Crystal record: RhPd2Ni (Pmm2)

This crystal was derived from CoPd2Ni (Pmm2; itself made from Co by substitution) by replacing Co by Rh.

Method
PBEsol: plane-wave DFT (VASP), gave the structure
PET-OMat-S: machine-learned potential, relaxed for itself
LDA: all-electron DFT (FLEUR), at the PBEsol geometry

Computing times, on virtual CPUs of a shared server
Method | k-points | One run
PBEsol (VASP) | 15×11×8 | not given
LDA (FLEUR) | 15×11×8 | 12 min on 4 CPUs
PET-OMat-S | n/a | under 1 s on 1 CPU
One run is the wall time to compute the 4-atom cell from scratch, at fixed geometry with those k-points, plus any analysis of its bands, orbitals and charges, which differs between methods.

The density of states is a broadened average over interpolated bands, and can be 20% or more from the value at the Fermi level itself. The Fermi velocity is from interpolated bands, which at times puts it 10 to 20% too low. Bulk RhPd2Ni was computed with parallel spins. At its relaxed geometry under PBEsol, one antiparallel start ends within 15 meV per magnetic atom, so the true order is left open.

Structure
The crystal is orthorhombic (Pmm2). Its primitive cell in fractional coordinates:
a, b, c = 2.682, 3.708, 5.383 Å; α, β, γ = 90°, 90°, 90°
Rh 0.5 0.5 0.2615
Ni 0 0 0.4916
Pd 0 0 0.0061
Pd 0.5 0.5 0.7408

Properties
Formation energy (eV/atom): PBEsol gives 0.079, PET-OMat-S gives 0.059
Spin moment per atom (μB): PBEsol gives 0.41, LDA gives 0.22
Volume per atom (Å³): PBEsol gives 13.38, PET-OMat-S gives 14.02
Bulk modulus (GPa): PET-OMat-S gives 176
Density of states at E_F (states/eV per atom): PBEsol gives 1.72, LDA gives 1.92
Mean Fermi velocity (10⁵ m/s): PBEsol gives 2.3, LDA gives 2.1

It has no band gap in PBEsol, and the states at the Fermi level are mainly Pd d, Rh d and Ni d.

Stability
At 0 K, PET-OMat-S finds no imaginary vibration in a supercell of 64 atoms. In PBEsol it is unstable against its elements.